Computed properties of MgRu2Al3 (P4/mmm)

The starting structure is a calculated one from the Alexandria database (agm002160150).

How was it computed?
The geometry is from r2SCAN (our DFT code, 500 eV cutoff) under symmetry constraints. Values from PBEsol (our DFT code) follow a separate relaxation.

Computing times, on virtual CPUs of a shared Intel Xeon server
Method | k-points | One run
r2SCAN (our DFT code) | 12×12×4 | 56 s on 1 CPU
PBEsol (our DFT code) | 12×12×4 | 45 s on 1 CPU
TM (VASP) | 12×12×4 | not given
SCAN (VASP) | 12×12×4 | not given
HSE06 (our DFT code) | 10×10×3 | 51 s on 2 CPUs
HSEsol (our DFT code) | 10×10×3 | 62 s on 2 CPUs
PBEsol+DMFT (w2dynamics) | 16×16×6 | not given
One run is the wall time to compute the 6-atom cell from scratch, at fixed geometry with those k-points, plus any analysis of its bands, orbitals and charges, which differs between methods. DMFT's k-points and times are for primitive cells, which can have fewer atoms, and one run covers its bands and all the iterations of its loop.

The plasma energy is the unscreened one, from the bands' slopes on the Fermi surface, which was sampled on a fine grid of its own, and not on the k-mesh. It is not the plasmon's energy, which is shifted by transitions between bands. Among metals that have been measured, Drude fits to optical data mostly come within 10% of such values for simple and noble metals. They are up to about 40% lower for transition metals and their compounds, and lower still for strongly correlated ones. The mean over directions is a root mean square. The resistivity is only the part that phonons cause in a perfect, ordered crystal, by the Boltzmann equation with harmonic phonons and no thermal expansion. In tests, half of 74 compounds measured 1.1 to 2 times r2SCAN's value, or 1.2 to 2.1 times PBEsol's, in part from their defects. A quarter measured more, carbides often several times as much, and a few about a third less than was computed. The mean over directions is the inverse of the mean conductivity, and is near a polycrystal's value.

What does the calculation predict?
Method | Formation energy (eV/atom) | Volume per atom (Å³) | Resistivity from phonons at 300 K (mean over directions), in μΩ cm | Drude plasma energy (mean over directions), in eV
r2SCAN | −0.571 | 14.72 | 8.29 | 4.37
PBEsol | −0.493 | 14.66 | 8.45 | 4.34

It has no band gap in r2SCAN. It has none in HSE06 or HSEsol either. Dynamical mean-field theory (PBEsol+DMFT in w2dynamics; U = 4.7 eV and J = 0.62 eV on Ru d) describes the paramagnet at 600 K. Such results depend on U and J. The paramagnet is a Fermi liquid. It has a mass enhancement of 1.1 and no large unscreened d moment.

What is known of its stability?
At 0 K, r2SCAN finds no imaginary vibration in a supercell of 192 atoms.

Where are the atoms?
data_MgRu2Al3
_symmetry_space_group_name_H-M 'P4/mmm'
_symmetry_Int_Tables_number 123
_cell_length_a 3.073
_cell_length_b 3.073
_cell_length_c 9.348
_cell_angle_alpha 90
_cell_angle_beta 90
_cell_angle_gamma 90
loop_
_atom_site_label
_atom_site_fract_x
_atom_site_fract_y
_atom_site_fract_z
Mg1 0 0 0
Al1 0.5 0.5 0.5
Al2 0.5 0.5 0.2051
Ru1 0 0 0.3386